Computed properties of RuPt2NiAl4 (Cmmm)

The starting structure is that of RuAl (Pm-3m), with 1/2 of the Ru replaced by Pt and 1/4 of the Ru replaced by Ni in one ordered arrangement.

Method
The geometry is from r2SCAN (VASP, 450 eV cutoff) under symmetry constraints. Values from PBEsol (GPAW) and the machine-learned potential PET-OMat-S follow a separate relaxation.

Computing times, on virtual CPUs of a shared Intel Xeon server
Method | k-points | One run
r2SCAN (VASP) | 8×8×13 | not given
r2SCAN (GPAW) | 8×8×13 | 7.4 min on 8 CPUs
PBEsol (GPAW) | 8×8×13 | 2.5 min on 8 CPUs
MS2 (VASP) | 8×8×13 | not given
PET-OMat-S | n/a | under 1 s on 1 CPU
One run is the wall time to compute the 8-atom cell from scratch, at fixed geometry with those k-points, plus any analysis of its bands, orbitals and charges, which differs between methods.

The properties listed below are for a state with no moment on Ni. The density of states is a broadened average over interpolated bands, and can be 20% or more from the value at the Fermi level itself.

Structure
The crystal is orthorhombic (Cmmm). Its primitive cell in POSCAR format:
RuPt2NiAl4
1.0
0 2.8691 -6.0766
0 2.8691 6.0766
3.0704 0 0
Al Ni Ru Pt
4 1 1 2
Direct
0.6394 0.8724 0
0.1276 0.3606 0
0.3606 0.1276 0
0.8724 0.6394 0
0 0 0.5
0.5 0.5 0.5
0.7476 0.2524 0.5
0.2524 0.7476 0.5

Properties
Property | r2SCAN | PBEsol | PET-OMat-S
Formation energy (eV/atom) | −0.904 | −0.824 | −0.838
Volume per atom (Å³) | 13.38 | 13.39 | 13.69
Bulk modulus (GPa) | n/a | n/a | 182
Density of states at E_F (states/eV per atom) | 0.32 | 0.34 | n/a

It has no band gap in r2SCAN.

Stability
At 0 K, PET-OMat-S finds no imaginary vibration in a supercell of 16 atoms.